Relaxed structures: InTaO4

Films of InTaO4 with (001) faces were cut to different thicknesses. Each has the bulk's composition, and bare surfaces. The in-plane lattice was held at the bulk's, and all atoms relaxed.

The (001) surface of InTaO4 (P2/c), 5.2 Å film, relaxed in r2SCAN (VASP):
12
Lattice="4.8485 0 0 0 5.8111 0 0 0 17.5032" pbc="T T F"
O 3.69 5.424 6.609
O 3.761 2.419 6.658
Ta 4.542 1.02 7.517
In 2.613 3.897 7.517
O 1.344 2.051 7.984
O 0.962 5.027 8.282
O 3.772 0.784 9.221
O 3.39 3.76 9.519
In 2.122 1.915 9.986
Ta 0.192 4.791 9.987
O 0.973 3.392 10.845
O 1.045 0.388 10.894

The (001) surface of InTaO4 (P2/c), 5.2 Å film, relaxed in PBEsol (VASP):
12
Lattice="4.8405 0 0 0 5.8083 0 0 0 17.5032" pbc="T T F"
O 3.702 5.399 6.604
O 3.727 2.389 6.652
Ta 4.532 1.007 7.522
In 2.622 3.889 7.525
O 1.325 2.065 7.982
O 0.973 5.04 8.283
O 3.753 0.769 9.22
O 3.401 3.743 9.521
In 2.105 1.919 9.978
Ta 0.194 4.801 9.981
O 1.025 0.409 10.899
O 1 3.419 10.852

The (001) surface of InTaO4 (P2/c), 7.8 Å film, relaxed in r2SCAN (VASP):
18
Lattice="4.8485 0 0 0 5.8111 0 0 0 20.0872" pbc="T T F"
O 3.67 5.356 6.606
O 3.754 2.344 6.683
In 2.478 3.847 7.433
Ta 4.588 0.937 7.494
O 1.328 2.079 8.061
O 0.958 5.125 8.37
O 3.747 0.663 9.169
O 3.519 3.603 9.304
In 2.339 1.944 10.044
Ta 4.763 4.79 10.044
O 1.158 3.603 10.784
O 0.93 0.663 10.919
O 3.719 5.125 11.718
O 3.349 2.079 12.026
Ta 0.089 0.937 12.593
In 2.199 3.847 12.654
O 0.923 2.344 13.404
O 1.007 5.356 13.481

The (001) surface of InTaO4 (P2/c), 7.8 Å film, relaxed in PBEsol (VASP):
18
Lattice="4.8405 0 0 0 5.8083 0 0 0 20.0872" pbc="T T F"
O 3.66 5.348 6.608
O 3.741 2.333 6.692
In 2.478 3.842 7.439
Ta 4.584 0.927 7.501
O 1.323 2.082 8.066
O 0.955 5.131 8.37
O 3.739 0.662 9.173
O 3.513 3.606 9.307
In 2.335 1.951 10.044
Ta 4.755 4.8 10.044
O 1.157 3.606 10.78
O 0.93 0.662 10.915
O 3.715 5.131 11.718
O 3.346 2.082 12.021
Ta 0.085 0.927 12.586
In 2.192 3.842 12.648
O 0.928 2.333 13.395
O 1.01 5.348 13.479

The (001) surface of InTaO4 (P2/c), 10.3 Å film, relaxed in r2SCAN (VASP):
24
Lattice="4.8485 0 0 0 5.8111 0 0 0 22.6713" pbc="T T F"
O 3.711 5.382 6.584
O 3.726 2.37 6.666
Ta 4.572 0.981 7.491
In 2.524 3.899 7.454
O 1.308 2.137 8.039
O 0.991 5.173 8.376
O 3.741 0.705 9.158
O 3.532 3.645 9.326
In 2.228 1.931 9.992
Ta 4.84 4.817 10.041
O 1.176 3.614 10.852
O 0.917 0.607 10.995
O 3.703 5.204 11.677
O 3.444 2.197 11.819
Ta 4.629 0.994 12.63
In 2.393 3.88 12.68
O 1.088 2.166 13.345
O 0.879 5.106 13.513
O 3.63 0.638 14.295
O 3.312 3.674 14.632
In 2.096 1.912 15.217
Ta 0.049 4.83 15.18
O 0.894 3.441 16.005
O 0.91 0.429 16.088

The (001) surface of InTaO4 (P2/c), 10.3 Å film, relaxed in PBEsol (VASP):
24
Lattice="4.8405 0 0 0 5.8083 0 0 0 22.6713" pbc="T T F"
O 3.704 5.365 6.59
O 3.707 2.348 6.676
Ta 4.566 0.964 7.502
In 2.525 3.888 7.463
O 1.298 2.137 8.044
O 0.988 5.174 8.378
O 3.731 0.696 9.167
O 3.527 3.638 9.335
In 2.219 1.934 9.992
Ta 4.832 4.82 10.043
O 1.177 3.616 10.857
O 0.914 0.606 10.994
O 3.698 5.202 11.678
O 3.435 2.192 11.815
Ta 4.621 0.988 12.628
In 2.394 3.874 12.679
O 1.086 2.171 13.336
O 0.881 5.112 13.504
O 3.625 0.634 14.294
O 3.314 3.672 14.627
In 2.087 1.921 15.208
Ta 0.047 4.844 15.169
O 0.906 3.46 15.996
O 0.909 0.444 16.081
